Relaxed structures: Mn6Ga2CN

The amount of Cu in Mn6Ga2CN was varied, by putting it in place of one Mn atom (next to 2 N) in cells of 20 and 10 atoms. In each cell the atoms and the lattice relaxed.

Cu substituting for Mn (next to 2 N) in Mn6Ga2CN (P4/mmm), 8.33% Cu, spin-polarized, relaxed in PBE (VASP):
{"group": "Fmmm", "cell": {"a": 7.59, "b": 7.703, "c": 15.158}, "sites": [["C", "8c", 0, 0.25, 0.25], ["Cu", "4b", 0, 0, 0.5], ["Ga", "16n", 0.2467, 0, 0.1282], ["Mn", "4a", 0, 0, 0], ["Mn", "8e", 0.25, 0.25, 0], ["Mn", "8f", 0.25, 0.25, 0.25], ["Mn", "8i", 0, 0, 0.254], ["Mn", "16m", 0, 0.2447, 0.124], ["N", "8h", 0, 0.2445, 0]]}

Cu substituting for Mn (next to 2 N) in Mn6Ga2CN (P4/mmm), 16.7% Cu, spin-polarized, relaxed in PBE (VASP):
10
Lattice="0 3.8071 0 0 0 3.8871 7.5824 0 0" pbc="T T T"
Ga 1.99 0 0
Ga 5.592 0 0
Cu 0 1.904 0
Mn 3.791 1.904 0
Mn 0 0 1.944
Mn 3.791 0 1.944
N 0 1.904 1.944
Mn 1.879 1.904 1.944
C 3.791 1.904 1.944
Mn 5.704 1.904 1.944
